Relaxed structures: NbTi5O12

One point defect at a time was put into NbTi5O12: O vacancy (site 1 of 5); H interstitial. The perfect cell has 36 atoms. Its lattice was held, and the atoms relaxed.

A neutral O vacancy (site 1 of 5) in NbTi5O12 (C2/m), 36-atom cell, relaxed in r2SCAN:
35
Lattice="0 -6.5749 0 -1.5525 3.2874 -6.609 8.8409 0 0.0358" pbc="T T T"
O 0.428 -3.328 -6.431
O 4.759 0.008 -6.375
Ti -0.606 -0.003 -5.5
Ti 4.036 -3.139 -5.264
O 2.863 0.018 -4.725
O 7.322 -3.289 -4.627
Ti 0.539 -3.299 -4.482
Ti 4.93 0.094 -4.451
O 0.35 -1.352 -4.438
O 0.337 1.349 -4.423
O 4.778 1.978 -4.3
O 2.406 -3.281 -4.197
O 4.852 -1.871 -4.245
O 6.785 0.026 -4.11
Nb 1.347 0 -3.359
Nb 5.941 -3.288 -3.215
O 0.503 -3.261 -2.463
O 4.882 0.007 -2.376
O 2.437 -5.158 -2.328
O 2.51 -1.309 -2.273
O 6.951 -1.939 -2.15
O 6.938 -4.639 -2.135
Ti 2.358 -3.193 -2.122
Ti 6.75 -0.012 -2.091
O -0.034 -0.002 -1.946
O 4.425 -3.27 -1.848
Ti 3.252 0.149 -1.309
Ti 7.894 -3.29 -1.073
O 2.529 -3.279 -0.198
O 6.861 -0.041 -0.143
O 4.42 -5.532 0.018
O 0 -4.599 0
Ti 4.42 -3.708 0.018
O 0 -1.994 0
Ti 0 -0.012 0

A neutral O vacancy (site 1 of 5) in NbTi5O12 (C2/m), 36-atom cell, relaxed in PBEsol:
35
Lattice="0 -6.5684 0 -1.5324 3.2842 -6.5796 8.811 0 0.0157" pbc="T T T"
O 0.444 -3.316 -6.405
O 4.756 0.013 -6.364
Ti -0.603 0.006 -5.492
Ti 4.035 -3.107 -5.257
O 2.869 -0.006 -4.698
O 7.317 -3.301 -4.617
Ti 0.543 -3.301 -4.459
O 0.351 -1.353 -4.435
Ti 4.915 0.096 -4.437
O 0.375 1.336 -4.407
O 4.769 1.992 -4.324
O 2.419 -3.265 -4.181
O 4.887 -1.88 -4.228
O 6.778 0.031 -4.109
Nb 1.336 -0.03 -3.362
Nb 5.943 -3.314 -3.201
O 0.5 -3.253 -2.455
O 4.86 0.019 -2.383
O 2.392 -5.164 -2.336
O 6.903 -1.948 -2.157
O 2.51 -1.292 -2.239
O 6.927 -4.638 -2.129
Ti 2.364 -3.188 -2.127
Ti 6.736 -0.017 -2.105
O 4.41 -3.29 -1.866
O -0.039 -0.016 -1.947
Ti 3.243 0.178 -1.307
Ti 7.882 -3.278 -1.072
O 2.523 -3.271 -0.199
O 6.835 -0.032 -0.158
O 4.406 -5.532 0.008
O 0 -4.595 0
Ti 4.406 -3.699 0.008
O 0 -1.981 0
Ti 0 0 0

A neutral H interstitial in NbTi5O12 (C2/m), 36-atom cell, relaxed in r2SCAN:
37
Lattice="0 -6.5749 0 -1.5525 3.2874 -6.609 8.8409 0 0.0358" pbc="T T T"
Ti -1.512 -3.281 -6.603
O -1.538 1.302 -6.599
O 7.276 -1.299 -6.538
O 0.409 -3.265 -6.354
O 2.731 1.941 -6.442
O 4.813 0.012 -6.331
H 1.991 1.838 -5.813
Ti -0.596 0.01 -5.524
Ti 3.935 -3.231 -5.41
O 7.336 -3.315 -4.601
O 2.915 -0.05 -4.624
O 0.491 1.327 -4.451
Ti 0.475 -3.254 -4.373
O 4.874 -1.98 -4.354
O 0.389 -1.305 -4.39
Ti 4.92 0.02 -4.39
O 4.822 1.982 -4.347
O 2.387 -3.257 -4.135
O 6.809 0.026 -4.099
Nb 1.41 -0.016 -3.319
Nb 5.915 -3.324 -3.221
O 0.486 -3.295 -2.419
O 4.897 -0.032 -2.379
O 2.445 -5.256 -2.192
O 6.884 -1.984 -2.152
O 6.876 -4.612 -2.113
Ti 2.392 -3.255 -2.13
O 2.442 -1.296 -2.149
Ti 6.801 -0.024 -2.098
O 4.388 -3.28 -1.907
O -0.048 0.014 -1.943
Ti 3.388 0.064 -1.138
Ti 7.892 -3.284 -1.004
O 2.492 -3.326 -0.197
O 6.878 -0.041 -0.166
O 4.454 -5.336 0.019
Ti 4.457 -3.466 0.011

A neutral H interstitial in NbTi5O12 (C2/m), 36-atom cell, relaxed in PBEsol:
37
Lattice="0 -6.5684 0 -1.5324 3.2842 -6.5796 8.811 0 0.0157" pbc="T T T"
Ti -1.492 -3.276 -6.574
O -1.516 1.306 -6.572
O 7.266 -1.299 -6.529
O 2.724 1.937 -6.412
O 0.424 -3.258 -6.332
O 4.813 0.018 -6.32
H 1.969 1.833 -5.772
Ti -0.581 0.013 -5.501
Ti 3.932 -3.231 -5.398
O 7.322 -3.315 -4.599
O 2.92 -0.054 -4.61
Ti 0.482 -3.248 -4.358
O 0.396 -1.305 -4.379
Ti 4.914 0.016 -4.384
O 0.515 1.331 -4.449
O 4.873 -1.978 -4.349
O 4.815 1.977 -4.343
O 2.393 -3.251 -4.123
O 6.803 0.028 -4.098
Nb 1.413 -0.017 -3.309
Nb 5.901 -3.324 -3.221
O 0.487 -3.295 -2.412
O 4.883 -0.034 -2.383
O 2.44 -5.251 -2.19
O 6.866 -1.981 -2.161
O 6.861 -4.61 -2.115
Ti 2.389 -3.253 -2.129
O 2.44 -1.296 -2.144
Ti 6.784 -0.024 -2.106
O 4.376 -3.274 -1.913
O -0.043 0.016 -1.94
Ti 3.38 0.061 -1.139
Ti 7.868 -3.279 -1.018
O 2.484 -3.324 -0.201
O 6.856 -0.043 -0.179
O 4.442 -5.331 0.006
Ti 4.441 -3.459 0.002
